Computed properties of Li2UO4 (Cmmm)

Li2UO4 was modelled from Na2UO4 (Cmmm) by replacing Na by Li.

We optimised the atoms and lattice with plane-wave r2SCAN in our DFT code, keeping the symmetry. For comparison we relaxed it with the hybrid HSE06 (our DFT code), PBEsol (our DFT code) and the machine-learned potential MACE-MPA-0.

Computing times, on virtual CPUs of a shared AMD EPYC server
Method | k-points | One run
r2SCAN (our DFT code) | 4×4×7 | 25 s on 1 CPU
r2SCAN (VASP) | 4×4×7 | not given
PBEsol (our DFT code) | 4×4×7 | 10 s on 1 CPU
r2SCAN+D3(BJ) (our DFT code) | 4×4×7 | 13 s on 1 CPU
HSE06 (our DFT code) | 4×4×7 | 2.3 min on 1 CPU
revPBE0 (our DFT code) | 3×3×5 | 64 s on 1 CPU
MACE-MPA-0 | n/a | under 1 s on 1 CPU
One run is the wall time to compute the 7-atom cell from scratch, at fixed geometry with those k-points, plus any analysis of its bands, orbitals and charges, which differs between methods. Semilocal runs correct the energies, forces and stresses of revPBE0 (our DFT code) for a coarse k-mesh, and a single run's time leaves them out.

A machine-learned potential finds that this structure, once disturbed, distorts and gains at least 82 meV per atom. Spin-orbit coupling is left out of the properties listed below, though it is strong in a 5f shell. Spin-orbit coupling splits 5f bands by about 1 eV, so the gaps, masses and densities of states of a method without it are rough.

data_Li2UO4
_symmetry_space_group_name_H-M 'Cmmm'
_symmetry_Int_Tables_number 65
_cell_length_a 6.118
_cell_length_b 8.384
_cell_length_c 3.489
_cell_angle_alpha 90
_cell_angle_beta 90
_cell_angle_gamma 90
loop_
_atom_site_label
_atom_site_fract_x
_atom_site_fract_y
_atom_site_fract_z
O1 0.2116 0 0.5
O2 0 0.2286 0
Li1 0.25 0.25 0.5
U1 0 0 0

Li has 6 O at 2.11 to 2.33 Å; U has 6 O at 1.92 to 2.17 Å.

Property | r2SCAN | HSE06 | PBEsol | MACE-MPA-0
Band gap (eV) | 2.17 | 4.03 | 1.91 | n/a
Formation energy (eV/atom) | −2.796 | −2.774 | −2.638 | −2.785
Volume per atom (Å³) | 12.78 | 13.02 | 12.68 | 13.40
Bulk modulus (GPa) | n/a | n/a | 51 | 45
Harmonic-mean hole mass (m_e) | 2.63 | n/a | 2.58 | n/a
Mean electronic permittivity | n/a | n/a | 3.90 | n/a

In r2SCAN the gap is nearly direct; the valence edge is mainly O p and U f; the conduction edge is mainly U f.

At 0 K, r2SCAN finds it unstable, with imaginary vibration at the zone centre (down to 110i cm⁻¹).